Computed properties of Mg4Cd3Se5Te2 (R3m)

Mg4Cd3Se5Te2 was modelled from Pb4Sn3Se5Te2 (R3m; itself made from PbSe by substitution) by replacing Pb by Mg, then replacing Sn by Cd.

How was it computed?
Structure relaxed by r2SCAN in the program VASP. Relaxed separately: PBEsol (VASP) and the machine-learned potential SevenNet-l3i5.

Computing times, on virtual CPUs of a shared Intel Xeon server
Method | k-points | One run
r2SCAN (VASP) | 9×9×9 | 9.2 min on 16 CPUs
PBEsol (VASP) | 9×9×9 | 3.1 min on 12 CPUs
SCAN (VASP) | 9×9×9 | 28 min on 8 CPUs
MS-PBEl (VASP) | 9×9×9 | 6.1 min on 6 CPUs
HSE06 (VASP) | 8×8×8 | 3.7 h on 16 CPUs
SevenNet-l3i5 | n/a | under 1 s on 1 CPU
One run is the wall time to compute the 14-atom cell from scratch, at fixed geometry with those k-points, plus any analysis of its bands, orbitals and charges, which differs between methods. HSE06 (VASP) takes its exact exchange from every second k-point along each axis.

The density of states is a broadened average over interpolated bands, and can be 20% or more from the value at the Fermi level itself.

Where are the atoms?
The crystal is trigonal (R3m). Its primitive cell in extended XYZ format, in Å:
14
Lattice="-4.0232 0 0 2.0116 -3.4842 0 2.0116 1.1614 23.1093" pbc="T T T"
Se 2.012 -1.161 21.3
Se 0 -2.323 18.23
Se 0 0 14.906
Se 2.012 -1.161 11.856
Se 0 0 4.779
Cd 2.012 -1.161 16.565
Cd 0 0 10.195
Cd -2.012 -1.161 6.449
Te 0 -2.323 8.319
Te -2.012 -1.161 1.494
Mg 0 -2.323 22.833
Mg 0 0 19.748
Mg 0 -2.323 13.382
Mg 0 -2.323 3.264

What is known of its stability?
At 0 K, SevenNet-l3i5 finds no imaginary vibration in a supercell of 56 atoms.

What does the calculation predict?
Property | Method and value
Formation energy (eV/atom) | r2SCAN gives −0.970, PBEsol gives −0.800, SevenNet-l3i5 gives −0.787
Volume per atom (Å³) | r2SCAN gives 23.14, PBEsol gives 22.65, SevenNet-l3i5 gives 23.66
Bulk modulus (GPa) | SevenNet-l3i5 gives 57
Density of states within 0.4 eV of E_F (states/eV per atom) | r2SCAN gives 0.08, PBEsol gives 0.11

It has no band gap in r2SCAN, and the states at the Fermi level are mainly Te p. It has none in HSE06 either.